Crystal record: K4NaAgCl6 (Cmmm)

This crystal was derived from K2NaCl3 (I4/mmm) by replacing 50% of the Na by Ag in an ordered pattern.

PBE: plane-wave DFT (VASP), gave the structure
HSE06@PBE: hybrid DFT (GPAW), at the PBE geometry
PET-OMat-S: machine-learned potential, relaxed for itself

Computing times, on virtual CPUs of a shared server
Method | k-points | One run
PBE (VASP) | 5×5×5 | not given
HSE06@PBE (GPAW) | 3×3×3 | 5 min on 6 CPUs
PET-OMat-S | n/a | under 1 s on 1 CPU
One run is the wall time to compute the 12-atom cell from scratch, at fixed geometry with those k-points, plus any analysis of its bands, orbitals and charges, which differs between methods.

A machine-learned potential finds that this structure, once disturbed, distorts and gains at least 11 meV per atom. The HSE06@PBE k-mesh misses a band edge, which was reached by a step of 0.15 eV along the PBE bands.

Orthorhombic, Cmmm (No. 65), with a = 6.218 Å, b = 18.147 Å, c = 6.215 Å
Ag 2a (0, 0, 0)
Na 2c (0, 1/2, 1/2)
Cl 4j (0, 0.3392, 1/2), 4i (0, 0.1501, 0), 2b (0, 1/2, 0), 2d (0, 0, 1/2)
K 4i (0, 0.3353, 0), 4j (0, 0.1639, 1/2)

K has 6 Cl at 2.97 to 3.36 Å; Na has 6 Cl at 2.92 to 3.11 Å; Ag has 6 Cl at 2.72 to 3.11 Å.

At 0 K, PET-OMat-S finds it unstable, with imaginary vibration at the zone centre (down to 62i cm⁻¹).

Band gap (eV): PBE gives 2.78, HSE06@PBE gives 4.28
Formation energy (eV/atom): PBE gives −1.666, PET-OMat-S gives −1.789
Volume per atom (Å³): PBE gives 29.22, PET-OMat-S gives 29.29
Bulk modulus (GPa): PET-OMat-S gives 18
Harmonic-mean electron mass (m_e): PBE gives 0.520

In PBE the gap is indirect; the valence edge is mainly Ag d and Cl p.